Relaxed structures: BiScO3

In BiScO3, one Sc atom in 6 was replaced by Mn or Zn. All runs used one cell of 30 atoms, in which the atoms and the lattice relaxed.

Mn substituting for Sc in BiScO3 (R3c), 1 in 6, spin-polarized, relaxed in PBE:
30
Lattice="-5.6757 -0.0264 0.0129 -2.815 5.048 0.0969 0.0326 -0.2645 -14.5373" pbc="T T T"
O -3.269 -0.251 -13.916
O -6.708 2.021 -13.759
O -4.058 2.848 -13.759
Sc -2.796 1.478 -12.873
Bi -5.608 3.121 -12.113
O -1.755 0.308 -11.368
O -4.427 1.139 -11.428
O -2.346 3.061 -11.32
Sc -8.456 4.823 -10.357
Bi -2.778 1.481 -9.714
O -6.153 1.375 -8.958
O -6.911 4.495 -8.879
O -3.883 3.674 -8.85
Sc -5.67 3.128 -7.965
Bi -2.817 4.797 -7.208
O -4.601 1.972 -6.454
O -7.273 2.779 -6.525
O -5.202 4.71 -6.421
Sc -2.802 1.453 -5.586
Bi -5.595 3.098 -4.796
O -1.18 1.081 -4.134
O -3.294 3.057 -4.099
O -4.014 0.384 -4.014
Mn -2.827 4.944 -3.064
Bi -2.911 1.583 -2.465
O -4.291 4.65 -1.754
O -7.407 3.961 -1.676
O -5.143 1.667 -1.62
Sc -5.617 3.427 -0.727
Bi -5.596 0.064 -0.09
